Relaxed structures: Ni3Zn2Ga

In Ni3Zn2Ga, every Zn atom was replaced by Cd or Hg. Each began in the structure of Ni3Zn2Ga, and the atoms and the lattice relaxed within its symmetry.

Ni3Zn2Ga (P4/mmm), relaxed in PBEsol (GPAW):
{"group": "P4/mmm", "cell": {"a": 2.74, "c": 9.323}, "sites": [["Ga", "1d", 0.5, 0.5, 0.5], ["Ni", "1a", 0, 0, 0], ["Ni", "2g", 0, 0, 0.3354], ["Zn", "2h", 0.5, 0.5, 0.1653]]}

Ni3Cd2Ga (P4/mmm), relaxed in PBEsol (GPAW):
{"group": "P4/mmm", "cell": {"a": 2.899, "c": 9.681}, "sites": [["Cd", "2h", 0.5, 0.5, 0.1759], ["Ga", "1d", 0.5, 0.5, 0.5], ["Ni", "1a", 0, 0, 0], ["Ni", "2g", 0, 0, 0.3608]]}

Ni3Hg2Ga (P4/mmm), relaxed in PBEsol (GPAW):
{"group": "P4/mmm", "cell": {"a": 2.947, "c": 9.627}, "sites": [["Ga", "1d", 0.5, 0.5, 0.5], ["Hg", "2h", 0.5, 0.5, 0.1768], ["Ni", "1a", 0, 0, 0], ["Ni", "2g", 0, 0, 0.3632]]}

Ni3Hg2Ga (P4/mmm), held on the lattice of Ni3Zn2Ga, relaxed in PBE (VASP):
{"group": "P4/mmm", "cell": {"a": 2.786, "c": 9.456}, "sites": [["Ga", "1d", 0.5, 0.5, 0.5], ["Hg", "2h", 0.5, 0.5, 0.1774], ["Ni", "1a", 0, 0, 0], ["Ni", "2g", 0, 0, 0.3615]]}

Ni3Hg2Ga (P4/mmm), held on the lattice of Ni3Zn2Ga, relaxed in PBEsol (GPAW):
{"group": "P4/mmm", "cell": {"a": 2.739, "c": 9.325}, "sites": [["Ga", "1d", 0.5, 0.5, 0.5], ["Hg", "2h", 0.5, 0.5, 0.1769], ["Ni", "1a", 0, 0, 0], ["Ni", "2g", 0, 0, 0.3599]]}
